Relaxed structures: CdSnO2

In CdSnO2, every Sn atom was replaced by Cu, Zn or Pb. Each began in the structure of CdSnO2, and the atoms and the lattice relaxed within its symmetry.

CdSnO2 (P4mm), unstable to distortion according to a learned potential, relaxed in rVV10 (our DFT code):
{"group": "P4mm", "cell": {"a": 4.176, "c": 12.514}, "sites": [["Cd", "1a", 0, 0, 0.0622], ["Cd", "1a", 0, 0, 0.7255], ["Cd", "1b", 0.5, 0.5, 0.6115], ["O", "2c", 0, 0.5, 0.3371], ["O", "2c", 0, 0.5, 0.6654], ["O", "2c", 0, 0.5, 0.9993], ["Sn", "1a", 0, 0, 0.4248], ["Sn", "1b", 0.5, 0.5, 0.2538], ["Sn", "1b", 0.5, 0.5, 0.9186]]}

CdSnO2 (P4mm), unstable to distortion according to a learned potential, relaxed in r2SCAN+rVV10 (our DFT code):
{"group": "P4mm", "cell": {"a": 4.074, "c": 12.419}, "sites": [["Cd", "1a", 0, 0, 0.0617], ["Cd", "1a", 0, 0, 0.7249], ["Cd", "1b", 0.5, 0.5, 0.6084], ["O", "2c", 0, 0.5, 0.3404], ["O", "2c", 0, 0.5, 0.6626], ["O", "2c", 0, 0.5, 0.9966], ["Sn", "1a", 0, 0, 0.4302], ["Sn", "1b", 0.5, 0.5, 0.2583], ["Sn", "1b", 0.5, 0.5, 0.9172]]}

CdSnO2 (P4mm), unstable to distortion according to a learned potential, relaxed in LDA (SIESTA):
{"group": "P4mm", "cell": {"a": 4.093, "c": 11.619}, "sites": [["Cd", "1a", 0, 0, 0.0684], ["Cd", "1a", 0, 0, 0.7291], ["Cd", "1b", 0.5, 0.5, 0.6068], ["O", "2c", 0, 0.5, 0.002], ["O", "2c", 0, 0.5, 0.3356], ["O", "2c", 0, 0.5, 0.6645], ["Sn", "1a", 0, 0, 0.4302], ["Sn", "1b", 0.5, 0.5, 0.2463], ["Sn", "1b", 0.5, 0.5, 0.915]]}

CdZnO2 (P4mm), unstable to distortion according to a learned potential, relaxed in rVV10 (our DFT code):
{"group": "P4mm", "cell": {"a": 4.091, "c": 10.118}, "sites": [["Cd", "1a", 0, 0, 0.0789], ["Cd", "1a", 0, 0, 0.7603], ["Cd", "1b", 0.5, 0.5, 0.5934], ["O", "2c", 0, 0.5, 0.3271], ["O", "2c", 0, 0.5, 0.6636], ["O", "2c", 0, 0.5, 0.9822], ["Zn", "1a", 0, 0, 0.378], ["Zn", "1b", 0.5, 0.5, 0.2939], ["Zn", "1b", 0.5, 0.5, 0.9496]]}

CdZnO2 (P4mm), unstable to distortion according to a learned potential, relaxed in LDA (SIESTA):
{"group": "P4mm", "cell": {"a": 3.922, "c": 9.021}, "sites": [["Cd", "1a", 0, 0, 0.1104], ["Cd", "1a", 0, 0, 0.7778], ["Cd", "1b", 0.5, 0.5, 0.5648], ["O", "2c", 0, 0.5, 0.3246], ["O", "2c", 0, 0.5, 0.6529], ["O", "2c", 0, 0.5, 0.9821], ["Zn", "1a", 0, 0, 0.4276], ["Zn", "1b", 0.5, 0.5, 0.2657], ["Zn", "1b", 0.5, 0.5, 0.9347]]}

CdPbO2 (P4mm), unstable to distortion according to a learned potential, relaxed in rVV10 (our DFT code):
{"group": "P4mm", "cell": {"a": 4.291, "c": 12.094}, "sites": [["Cd", "1a", 0, 0, 0.0611], ["Cd", "1a", 0, 0, 0.7203], ["Cd", "1b", 0.5, 0.5, 0.6174], ["O", "2c", 0, 0.5, 0.0078], ["O", "2c", 0, 0.5, 0.3328], ["O", "2c", 0, 0.5, 0.6701], ["Pb", "1a", 0, 0, 0.4243], ["Pb", "1b", 0.5, 0.5, 0.24], ["Pb", "1b", 0.5, 0.5, 0.9155]]}

CdPbO2 (P4mm), unstable to distortion according to a learned potential, relaxed in LDA (SIESTA):
{"group": "P4mm", "cell": {"a": 4.198, "c": 11.341}, "sites": [["Cd", "1a", 0, 0, 0.0663], ["Cd", "1a", 0, 0, 0.7245], ["Cd", "1b", 0.5, 0.5, 0.6131], ["O", "2c", 0, 0.5, 0.0104], ["O", "2c", 0, 0.5, 0.3314], ["O", "2c", 0, 0.5, 0.6704], ["Pb", "1a", 0, 0, 0.4287], ["Pb", "1b", 0.5, 0.5, 0.2322], ["Pb", "1b", 0.5, 0.5, 0.9108]]}

CdZnO2 (P4mm), held on the lattice of CdSnO2, relaxed in rVV10 (our DFT code):
{"group": "P4mm", "cell": {"a": 4.176, "c": 12.518}, "sites": [["Cd", "1a", 0, 0, 0.0062], ["Cd", "1a", 0, 0, 0.737], ["Cd", "1b", 0.5, 0.5, 0.6174], ["O", "2c", 0, 0.5, 0.3699], ["O", "2c", 0, 0.5, 0.6721], ["O", "2c", 0, 0.5, 0.9451], ["Zn", "1a", 0, 0, 0.3782], ["Zn", "1b", 0.5, 0.5, 0.3652], ["Zn", "1b", 0.5, 0.5, 0.9218]]}

CdZnO2 (P4mm), held on the lattice of CdSnO2, relaxed in LDA (SIESTA):
{"group": "P4mm", "cell": {"a": 4.094, "c": 11.632}, "sites": [["Cd", "1a", 0, 0, 0.0091], ["Cd", "1a", 0, 0, 0.7429], ["Cd", "1b", 0.5, 0.5, 0.6134], ["O", "2c", 0, 0.5, 0.3703], ["O", "2c", 0, 0.5, 0.6714], ["O", "2c", 0, 0.5, 0.9433], ["Zn", "1a", 0, 0, 0.3878], ["Zn", "1b", 0.5, 0.5, 0.3605], ["Zn", "1b", 0.5, 0.5, 0.9163]]}
